Relaxed structures: WMoN2

Films of WMoN2 with (100) faces were cut to different thicknesses. Each has the bulk's composition, and bare surfaces. Indices refer to the conventional cell of the ordered crystal (Imm2). On the hexagonal axes of the simpler crystal in which Mo and W aren't told apart, (100) is of the type {11-20}. The in-plane lattice was held at the bulk's, and all atoms relaxed.

WMoN2 (Imm2), relaxed in PBE (VASP):
{"group": "Imm2", "cell": {"a": 2.874, "b": 5.756, "c": 4.977}, "sites": [["Mo", "2a", 0, 0, 0.0009], ["N", "4d", 0, 0.2449, 0.3333], ["W", "2b", 0, 0.5, 0.9992]]}

The (100) surface of WMoN2 (Imm2), 4.3 Å film, relaxed in PBE (VASP):
12
Lattice="5.7557 0 0 0 4.9773 0 0 0 15.8737" pbc="T T F"
N 1.438 4.099 6.578
N 4.317 4.099 6.578
W 0 2.634 6.667
Mo 2.878 2.576 6.661
N 1.441 1.571 7.937
N 4.314 1.571 7.937
W 2.878 4.909 7.937
Mo 0 4.952 7.937
W 0 2.634 9.207
Mo 2.878 2.576 9.213
N 1.438 4.099 9.296
N 4.317 4.099 9.296

The (100) surface of WMoN2 (Imm2), 5.7 Å film, relaxed in PBE (VASP):
16
Lattice="5.7557 0 0 0 4.9773 0 0 0 17.3106" pbc="T T F"
N 1.436 4.093 6.58
N 4.32 4.093 6.58
W 0 2.625 6.699
Mo 2.878 2.58 6.685
W 2.878 4.964 7.842
N 1.415 1.616 7.908
N 4.341 1.616 7.908
Mo 0 4.959 7.917
Mo 2.878 2.471 9.394
N 1.463 4.105 9.402
N 4.293 4.105 9.402
W 0 2.475 9.469
Mo 0 0.091 10.626
W 2.878 0.137 10.611
N 1.442 1.604 10.73
N 4.314 1.604 10.73

The (100) surface of WMoN2 (Imm2), 7.2 Å film, relaxed in PBE (VASP):
20
Lattice="5.7557 0 0 0 4.9773 0 0 0 18.7475" pbc="T T F"
N 1.44 4.12 6.566
N 4.316 4.12 6.566
W 0 2.637 6.671
Mo 2.878 2.587 6.653
N 1.431 1.617 7.921
N 4.325 1.617 7.921
W 2.878 4.938 7.861
Mo 0 4.96 7.897
W 0 2.449 9.374
Mo 2.878 2.44 9.374
N 1.476 4.142 9.374
N 4.28 4.142 9.374
N 1.431 1.617 10.827
N 4.325 1.617 10.827
W 2.878 4.938 10.886
Mo 0 4.96 10.85
W 0 2.637 12.077
Mo 2.878 2.587 12.094
N 1.44 4.12 12.182
N 4.316 4.12 12.182

The (100) surface of WMoN2 (Imm2), 8.6 Å film, relaxed in PBE (VASP):
24
Lattice="5.7557 0 0 0 4.9773 0 0 0 20.1843" pbc="T T F"
N 1.438 4.136 6.562
N 4.318 4.136 6.562
W 0 2.635 6.685
Mo 2.878 2.589 6.68
W 2.878 4.937 7.844
N 1.419 1.609 7.906
N 4.337 1.609 7.906
Mo 0 4.953 7.877
W 0 2.463 9.38
Mo 2.878 2.47 9.357
N 1.458 4.141 9.39
N 4.297 4.141 9.39
N 1.419 1.652 10.794
N 4.336 1.652 10.794
Mo 0 4.959 10.828
W 2.878 4.952 10.804
W 0 2.449 12.341
Mo 2.878 2.464 12.307
N 1.459 4.098 12.278
N 4.296 4.098 12.278
Mo 0 0.1 13.505
W 2.878 0.146 13.499
N 1.44 1.647 13.623
N 4.316 1.647 13.623
